Relaxed structures: Co2Si

In Co2Si at 3 GPa, every Co atom was replaced by Ru, Pd or Pt. Each began in the structure of Co2Si, and the atoms and the lattice relaxed at 3 GPa within its symmetry.

Co2Si (P63/mmc), at 3 GPa, relaxed in PBE (VASP):
{"group": "P6_3/mmc", "cell": {"a": 3.872, "c": 4.865}, "sites": [["Co", "2a", 0, 0, 0], ["Co", "2c", "1/3", "2/3", 0.25], ["Si", "2d", "1/3", "2/3", 0.75]]}
